Relaxed structures: Fe13Co3

One point defect at a time was put into Fe13Co3: Fe vacancy (site 4 of 4); Fe-on-Co antisite (site 1 of 3). The perfect cell has 32 atoms. Its lattice was held, and the atoms relaxed.

Fe13Co3 (P4/mmm), spin-polarized, relaxed in PBEsol:
{"group": "P4/mmm", "cell": {"a": 5.601, "c": 5.595}, "sites": [["Co", "1b", 0, 0, 0.5], ["Co", "1c", 0.5, 0.5, 0], ["Co", "1d", 0.5, 0.5, 0.5], ["Fe", "1a", 0, 0, 0], ["Fe", "2e", 0, 0.5, 0.5], ["Fe", "2f", 0, 0.5, 0], ["Fe", "8r", 0.2502, 0.2502, 0.2503]]}

A neutral Fe vacancy (site 4 of 4) in Fe13Co3 (P4/mmm), 32-atom cell, spin-polarized, relaxed in PBEsol:
31
Lattice="5.6011 0 5.5954 0 5.6011 5.5954 -5.6011 0 5.5954" pbc="T T T"
Co 0.012 0.012 2.784
Fe -1.401 1.4 4.194
Fe 1.397 1.397 4.192
Fe -5.558 0.044 5.64
Fe -2.838 0.035 5.629
Fe 2.807 0 5.589
Co -2.818 2.783 5.609
Fe 0 2.807 5.589
Co 2.8 2.8 5.599
Fe -1.404 1.418 6.994
Fe 1.398 1.398 6.994
Fe 4.188 1.392 7.005
Fe -1.401 4.2 6.992
Fe 1.392 4.188 7.005
Fe -2.841 0.041 8.351
Fe -5.56 2.76 8.351
Co -2.814 2.787 8.386
Fe -0.001 2.8 8.399
Co 2.804 2.804 8.39
Fe -2.801 5.6 8.399
Fe -1.4 1.396 9.791
Fe 1.408 1.408 9.779
Fe -4.205 4.202 9.791
Fe -1.406 4.195 9.784
Fe 1.4 4.2 9.789
Fe 4.194 4.194 9.784
Fe 0.035 2.763 11.224
Fe -0.003 5.598 11.194
Fe -1.403 4.199 12.589
Fe 1.418 4.197 12.589
Co -0.002 5.599 13.989

A neutral Fe vacancy (site 4 of 4) in Fe13Co3 (P4/mmm), 32-atom cell, spin-polarized, relaxed in r2SCAN:
31
Lattice="5.6931 0 5.699 0 5.6931 5.699 -5.6931 0 5.699" pbc="T T T"
Co 0.008 0.008 2.83
Fe -1.421 1.429 4.265
Fe 1.431 1.431 4.288
Co -2.869 2.824 5.706
Fe -0.004 2.856 5.683
Fe -5.626 0.067 5.77
Fe -2.916 0.065 5.756
Fe 1.424 1.424 7.127
Fe 4.223 1.412 7.142
Fe -1.416 1.46 7.129
Fe 1.412 4.223 7.142
Fe -1.436 4.257 7.129
Fe -2.928 0.071 8.473
Fe -5.622 2.765 8.473
Co -2.853 2.84 8.548
Co 2.858 2.858 8.548
Fe -0.004 2.843 8.561
Fe -2.851 5.689 8.561
Fe 1.446 1.446 9.922
Fe -1.427 1.422 9.966
Fe -4.272 4.266 9.966
Fe -1.435 4.258 9.969
Fe 1.429 4.272 9.964
Fe 4.262 4.262 9.964
Co -2.838 2.855 11.397
Fe -0.014 5.679 11.399
Fe 2.856 5.689 11.382
Fe 0.065 2.777 11.455
Fe -1.428 4.265 12.835
Fe 1.46 4.277 12.828
Co -0.016 5.678 14.254

A neutral Fe-on-Co antisite (site 1 of 3) in Fe13Co3 (P4/mmm), 32-atom cell, spin-polarized, relaxed in PBEsol:
{"group": "I4/mmm", "cell": {"a": 7.921, "c": 11.191}, "sites": [["Co", "2b", 0, 0, 0.5], ["Co", "4c", 0, 0.5, 0], ["Co", "4d", 0, 0.5, 0.25], ["Fe", "2a", 0, 0, 0], ["Fe", "4e", 0, 0, 0.25], ["Fe", "8f", 0.25, 0.25, 0.25], ["Fe", "8h", 0.25, 0.25, 0.5], ["Fe", "16n", 0, 0.2502, 0.3751], ["Fe", "16n", 0, 0.2505, 0.125]]}

A neutral Fe-on-Co antisite (site 1 of 3) in Fe13Co3 (P4/mmm), 32-atom cell, spin-polarized, relaxed in r2SCAN:
{"group": "I4/mmm", "cell": {"a": 8.051, "c": 11.398}, "sites": [["Co", "2b", 0, 0, 0.5], ["Co", "4c", 0, 0.5, 0], ["Co", "4d", 0, 0.5, 0.25], ["Fe", "2a", 0, 0, 0], ["Fe", "4e", 0, 0, 0.2481], ["Fe", "8f", 0.25, 0.25, 0.25], ["Fe", "8h", 0.2482, 0.2482, 0], ["Fe", "16n", 0, 0.251, 0.3761], ["Fe", "16n", 0, 0.254, 0.1253]]}
